Relaxed structures: Ba2GaNbO6

Superlattices of Ba2GaNbO6 and Sr2GaNbO6 were built with (111) interfaces. Each has n planes of Ba and then n of Sr, and n was varied. Each stands free: its atoms and lattice relaxed, so the two kinds of layer share one in-plane lattice. The two pure crystals are given unstrained, in the same structure.

Ba2GaNbO6 (Fm-3m), relaxed in N12 (VASP):
{"group": "Fm-3m", "cell": {"a": 8.008}, "sites": [["Ba", "8c", 0.25, 0.25, 0.25], ["Ga", "4a", 0, 0, 0], ["Nb", "4b", 0, 0, 0.5], ["O", "24e", 0, 0, 0.2518]]}

BaSrGaNbO6 (F-43m), 1 + 1 superlattice, relaxed in PBEsol (VASP):
{"group": "F-43m", "cell": {"a": 7.955}, "sites": [["Ba", "4c", 0.25, 0.25, 0.25], ["Ga", "4a", 0, 0, 0], ["Nb", "4b", 0, 0, 0.5], ["O", "24f", 0, 0, 0.2509], ["Sr", "4d", 0.25, 0.25, 0.75]]}

BaSrGaNbO6 (F-43m), 1 + 1 superlattice, relaxed in r2SCAN (VASP):
{"group": "F-43m", "cell": {"a": 7.989}, "sites": [["Ba", "4d", 0.25, 0.25, 0.75], ["Ga", "4a", 0, 0, 0], ["Nb", "4b", 0, 0, 0.5], ["O", "24f", 0, 0, 0.2509], ["Sr", "4c", 0.25, 0.25, 0.25]]}

BaSrGaNbO6 (F-43m), 1 + 1 superlattice, relaxed in N12 (VASP):
{"group": "F-43m", "cell": {"a": 7.93}, "sites": [["Ba", "4d", 0.25, 0.25, 0.75], ["Ga", "4a", 0, 0, 0], ["Nb", "4b", 0, 0, 0.5], ["O", "24f", 0, 0, 0.2509], ["Sr", "4c", 0.25, 0.25, 0.25]]}

BaSrGaNbO6 (R-3m), 2 + 2 superlattice, relaxed in PBEsol (VASP):
{"group": "R-3m", "cell": {"a": 5.626, "c": 27.524}, "sites": [["Ba", "6c", 0, 0, 0.3753], ["Ga", "6c", 0, 0, 0.2494], ["Nb", "3a", 0, 0, 0], ["Nb", "3b", 0, 0, 0.5], ["O", "18h", 0.0016, 0.5008, 0.8741], ["O", "18h", 0.0038, 0.5019, 0.6244], ["Sr", "6c", 0, 0, 0.1255]]}

BaSrGaNbO6 (R-3m), 2 + 2 superlattice, relaxed in r2SCAN (VASP):
{"group": "R-3m", "cell": {"a": 5.65, "c": 27.638}, "sites": [["Ba", "6c", 0, 0, 0.1247], ["Ga", "6c", 0, 0, 0.2507], ["Nb", "3a", 0, 0, 0], ["Nb", "3b", 0, 0, 0.5], ["O", "18h", 0.0018, 0.5009, 0.374], ["O", "18h", 0.0039, 0.502, 0.1243], ["Sr", "6c", 0, 0, 0.3745]]}

BaSrGaNbO6 (R-3m), 2 + 2 superlattice, relaxed in N12 (VASP):
{"group": "R-3m", "cell": {"a": 5.609, "c": 27.432}, "sites": [["Ba", "6c", 0, 0, 0.3753], ["Ga", "6c", 0, 0, 0.2493], ["Nb", "3a", 0, 0, 0], ["Nb", "3b", 0, 0, 0.5], ["O", "18h", 0.0015, 0.5008, 0.874], ["O", "18h", 0.0041, 0.502, 0.6243], ["Sr", "6c", 0, 0, 0.1256]]}

Sr2GaNbO6 (Fm-3m), unstable to distortion according to a learned potential, relaxed in HSE06 (VASP):
{"group": "Fm-3m", "cell": {"a": 7.885}, "sites": [["Ga", "4a", 0, 0, 0], ["Nb", "4b", 0, 0, 0.5], ["O", "24e", 0, 0, 0.2507], ["Sr", "8c", 0.25, 0.25, 0.25]]}

Sr2GaNbO6 (Fm-3m), unstable to distortion according to a learned potential, relaxed in N12 (VASP):
{"group": "Fm-3m", "cell": {"a": 7.847}, "sites": [["Ga", "4a", 0, 0, 0], ["Nb", "4b", 0, 0, 0.5], ["O", "24e", 0, 0, 0.25], ["Sr", "8c", 0.25, 0.25, 0.25]]}
